Relaxed structures: Li7Ag2N3

Shear strain was applied to Li7Ag2N3 between [1-100] and [0001]. The strain is the decrease of the right angle between them, in hundredths of a radian. Indices refer to the conventional cell of the ordered crystal (R-3m). On the hexagonal axes of the simpler crystal in which Li and Ag aren't told apart, [0001] is of the type <0001> and [1-100] is of the type <11-20>. Only the atoms relaxed in the strained cells.

Li7Ag2N3 (R-3m), +1.8% shear strain between [1-100] and [0001], relaxed in PBE (Quantum ESPRESSO):
{"group": "C2/m", "cell": {"a": 9.005, "b": 6.336, "c": 5.432, "beta": 113.71}, "sites": [["Ag", "4i", 0.1716, 0.5, 0.3292], ["Li", "2a", 0, 0, 0], ["Li", "4h", 0, 0.1662, 0.5], ["Li", "8j", 0.1671, 0.3331, 0.8337], ["N", "2d", 0, 0.5, 0.5], ["N", "4i", 0.157, 0, 0.8429]]}

Li7Ag2N3 (R-3m), +3.6% shear strain between [1-100] and [0001], relaxed in PBE (Quantum ESPRESSO):
{"group": "C2/m", "cell": {"a": 9.066, "b": 6.336, "c": 5.383, "beta": 113.43}, "sites": [["Ag", "4i", 0.1718, 0.5, 0.3298], ["Li", "2a", 0, 0, 0], ["Li", "4h", 0, 0.1663, 0.5], ["Li", "8j", 0.1673, 0.333, 0.8335], ["N", "2d", 0, 0.5, 0.5], ["N", "4i", 0.1569, 0, 0.8427]]}

Li7Ag2N3 (R-3m), +5.4% shear strain between [1-100] and [0001], relaxed in PBE (Quantum ESPRESSO):
{"group": "C2/m", "cell": {"a": 9.127, "b": 6.336, "c": 5.334, "beta": 113.16}, "sites": [["Ag", "4i", 0.1721, 0.5, 0.3304], ["Li", "2a", 0, 0, 0], ["Li", "4h", 0, 0.1664, 0.5], ["Li", "8j", 0.1675, 0.3329, 0.8333], ["N", "2d", 0, 0.5, 0.5], ["N", "4i", 0.1569, 0, 0.8426]]}
